Crystal record: ZrNbTi2Si4 (Cmmm)

This crystal was built from ZrTaTi2Si4 (Pmm2; itself made from TiSi by substitution) by rearranging the Zr and Ta atoms into a pattern of space group Cmmm, then replacing Ta by Nb.

PBEsol: plane-wave DFT (VASP), gave the structure
PET-OMat-S: machine-learned potential, relaxed for itself

Computing times, on virtual CPUs of a shared server
Method | k-points | One run
PBEsol (VASP) | 7×7×10 | 5 min on 1 CPU
PET-OMat-S | n/a | under 1 s on 1 CPU
One run is the wall time to compute the 8-atom cell from scratch, at fixed geometry with those k-points, plus any analysis of its bands, orbitals and charges, which differs between methods.

A machine-learned potential finds that this structure, once disturbed, distorts and gains at least 273 meV per atom. The density of states is a broadened average over interpolated bands, and can be 20% or more from the value at the Fermi level itself.

The crystal is orthorhombic, Cmmm (No. 65), with a = 7.348 Å, b = 8.917 Å, c = 3.760 Å. Its sites are Si 4h (0.258, 0, 1/2), 4j (0, 0.263, 1/2); Ti 4e (1/4, 1/4, 0); Zr 2a (0, 0, 0); Nb 2b (0, 1/2, 0).

Formation energy (eV/atom): PBEsol gives −0.560, PET-OMat-S gives −0.477
Volume per atom (Å³): PBEsol gives 15.40, PET-OMat-S gives 15.99
Density of states at E_F (states/eV per atom): PBEsol gives 0.57

It has no band gap in PBEsol.

At 0 K, PET-OMat-S finds it unstable, with imaginary vibration at the zone centre (down to 69i cm⁻¹).